SrSn2Ge2 (P-3m1)

The starting structure is a calculated one from the Alexandria database (agm002277354).

How was it computed?
r2SCAN: meta-GGA DFT (our DFT code), gave the structure
HSE06: hybrid DFT (our DFT code), relaxed for itself

Computing times, on virtual CPUs of a shared AMD EPYC server
Method | k-points | One run
r2SCAN (our DFT code) | 10×10×6 | 48 s on 1 CPU
r2SCAN+D3(BJ) (GPAW) | 10×10×6 | not given
HSE06 (our DFT code) | 8×8×5 | 39 s on 6 CPUs
HSE12 (our DFT code) | 8×8×5 | 29 s on 6 CPUs
One run is the wall time to compute the 5-atom cell from scratch, at fixed geometry with those k-points, plus any analysis of its bands, orbitals and charges, which differs between methods.

The plasma energy is the unscreened one, from the bands' slopes on the Fermi surface, which was sampled on a fine grid of its own, and not on the k-mesh. It is not the plasmon's energy, which is shifted by transitions between bands. Among metals that have been measured, Drude fits to optical data mostly come within 10% of such values for simple and noble metals. They are up to about 40% lower for transition metals and their compounds, and lower still for strongly correlated ones. The mean over directions is a root mean square, and can be far from the value in any one direction: here the values in the basal plane and along c differ by a factor of up to 3.1. The resistivity is only the part that phonons cause in a perfect, ordered crystal, by the Boltzmann equation with harmonic phonons and no thermal expansion. In tests, half of 74 compounds measured 1.1 to 2 times r2SCAN's value, or 1.2 to 2.1 times PBEsol's, in part from their defects. A quarter measured more, carbides often several times as much, and a few about a third less than was computed. The mean over directions is the inverse of the mean conductivity, and is near a polycrystal's value. HSE06 tends to make a metal's bands too wide and its moments too large, so a GGA is often nearer to measurement.

Where are the atoms?
data_SrSn2Ge2
_symmetry_space_group_name_H-M 'P-3m1'
_symmetry_Int_Tables_number 164
_cell_length_a 4.824
_cell_length_b 4.824
_cell_length_c 6.972
_cell_angle_alpha 90
_cell_angle_beta 90
_cell_angle_gamma 120
loop_
_atom_site_label
_atom_site_fract_x
_atom_site_fract_y
_atom_site_fract_z
Ge1 0.6667 0.3333 0.2561
Sr1 0 0 0
Sn1 0.3333 0.6667 0.3534

What is known of its stability?
At 0 K, r2SCAN finds no imaginary vibration in a supercell of 90 atoms.

What does the calculation predict?
Property | r2SCAN | HSE06
Formation energy (eV/atom) | −0.260 | −0.226
Volume per atom (Å³) | 28.11 | 28.07
Resistivity from phonons at 300 K (mean over directions), in μΩ cm | 34.0 | n/a
Drude plasma energy (mean over directions), in eV | 3.77 | n/a

It has no band gap in r2SCAN. It has none in HSE06 or HSE12 either.